Crystal record: YIn2AlN4 (Pm)

This crystal was built from YGa2AlN4 (Pm; itself made from GaAlN2 by substitution) by replacing Ga by In.

Structure relaxed by PBEsol in the program VASP. Also run on that structure: G0W0@PBEsol (VASP) and LAK (VASP). Relaxed separately: the machine-learned potential PET-OMAD-S.

Computing times, on virtual CPUs of a shared server
Method | k-points | One run
PBEsol (VASP) | 5×7×4 | not given
LAK (VASP) | 5×7×4 | not given
HSE06@PBE (GPAW) | 3×4×2 | 4 min on 2 CPUs
G0W0@PBEsol (VASP) | 2×3×2 | not given
PET-OMAD-S | n/a | under 1 s on 1 CPU
One run is the wall time to compute the 8-atom cell from scratch, at fixed geometry with those k-points, plus any analysis of its bands, orbitals and charges, which differs between methods.

The G0W0@PBEsol k-mesh misses a band edge, which was reached by a step of 0.13 eV along the PBEsol bands.

Band gap (eV): PBEsol gives 0.69, G0W0@PBEsol gives 1.42, LAK gives 1.48
Formation energy (eV/atom): PBEsol gives −0.732, PET-OMAD-S gives −0.722
Volume per atom (Å³): PBEsol gives 14.56, PET-OMAD-S gives 14.57
Bulk modulus (GPa): PET-OMAD-S gives 137
Harmonic-mean electron mass (m_e): PBEsol gives 0.143, LAK gives 0.195
Harmonic-mean hole mass (m_e): PBEsol gives 1.52, LAK gives 1.50
Highest TO phonon at Γ (cm⁻¹): PBEsol gives 680, PET-OMAD-S gives 683

In PBEsol the gap is indirect; the valence edge is mainly N p; the conduction edge is mainly N s and In s.

At 0 K, PBEsol finds no imaginary vibration at the zone centre.

The crystal is monoclinic (Pm). Its primitive cell in POSCAR format:
YIn2AlN4
1.0
0 5.4408 0.0161
3.4744 0 0
0 0.0876 -6.1628
N Al In Y
4 1 2 1
Direct
0.1048 0 0.2967
0.655 0 0.9965
0.1007 0.5 0.8679
0.5959 0.5 0.5036
0.0045 0 0.0045
0.5013 0 0.3182
0.5005 0.5 0.8449
0.0102 0.5 0.501

Y has 4 N at 2.20 to 2.32 Å; Al has 4 N at 1.89 to 2.00 Å; In has 4 N at 2.14 to 2.18 Å.